Crystal record: Hf3ZrZn2N2 (Cm)

Hf3ZrZn2N2 was modelled from Hf2ZnN (R-3m) by replacing 25% of the Hf by Zr in an ordered pattern.

The DFT code relaxed the cell in r2SCAN, with the DFT code's soft PAW datasets, plane waves to 500 eV, Gaussian smearing of 0.1 eV. A copy was also relaxed with the hybrid HSE06, PBEsol and the machine-learned potential PET-OMat-S.

Computing times, on virtual CPUs of a shared AMD EPYC server
Method | k-points | One run
r2SCAN | 11×7×11 | 2.9 min on 2 CPUs
PBEsol | 11×7×11 | 3.7 min on 1 CPU
r2SCAN+SOC | 11×7×11 | 2.7 min on 6 CPUs
HSE06 | 9×6×9 | 1.7 min on 12 CPUs
PET-OMat-S | n/a | under 1 s on 1 CPU
One run is the wall time to compute the 8-atom cell from scratch, at fixed geometry with those k-points, plus any analysis of its bands, orbitals and charges, which differs between methods.

HSE06 tends to make a metal's bands too wide and its moments too large, so a GGA is often nearer to measurement. The density of states is a broadened average over interpolated bands, and can be 20% or more from the value at the Fermi level itself.

The crystal is monoclinic (Cm). Its primitive cell in POSCAR format:
Hf3ZrZn2N2
1.0
1.6178 -2.8021 0
4.8461 2.7979 0.0141
-1.6015 0.9434 6.8595
N Zn Zr Hf
2 2 1 3
Direct
0.2493 0.7445 0.4986
0.7477 0.2544 0.4954
0.0031 0.9721 0.0061
0.4991 0.5291 0.9981
0.3459 0.1145 0.6918
0.8373 0.6091 0.6746
0.6635 0.8917 0.327
0.1542 0.3846 0.3083

Formation energy (eV/atom): r2SCAN gives −1.061, HSE06 gives −1.011, PBEsol gives −1.050, PET-OMat-S gives −1.006
Volume per atom (Å³): r2SCAN gives 15.53, HSE06 gives 15.72, PBEsol gives 15.26, PET-OMat-S gives 15.79
Bulk modulus (GPa): PBEsol gives 149, PET-OMat-S gives 131
Density of states within 0.4 eV of E_F (states/eV per atom): r2SCAN gives 0.38, HSE06 gives 0.31, PBEsol gives 0.44
Shear modulus (GPa): PBEsol gives 80, PET-OMat-S gives 78
Debye temperature from elasticity (K): PBEsol gives 366, PET-OMat-S gives 363

It has no band gap in r2SCAN. It has none in HSE06 either.

At 0 K, r2SCAN finds no imaginary vibration at the zone centre. Its r2SCAN energy of mixing from Hf2ZnN and Zr2ZnN in the R-3m structure is −4 meV/atom.